Relaxed structures: TiVSi2

In TiVSi2, every Ti atom was replaced by Nb or Mo. Each began in the structure of TiVSi2, and the atoms and the lattice relaxed within its symmetry.

MoVSi2 (Cmmm), held on the lattice of TiVSi2, relaxed in PBE (GPAW):
{"group": "Cmmm", "cell": {"a": 3.48, "b": 4.27, "c": 7.47}, "sites": [["Mo", "2a", 0, 0, 0], ["Si", "4l", 0, 0.5, 0.2577], ["V", "2d", 0, 0, 0.5]]}
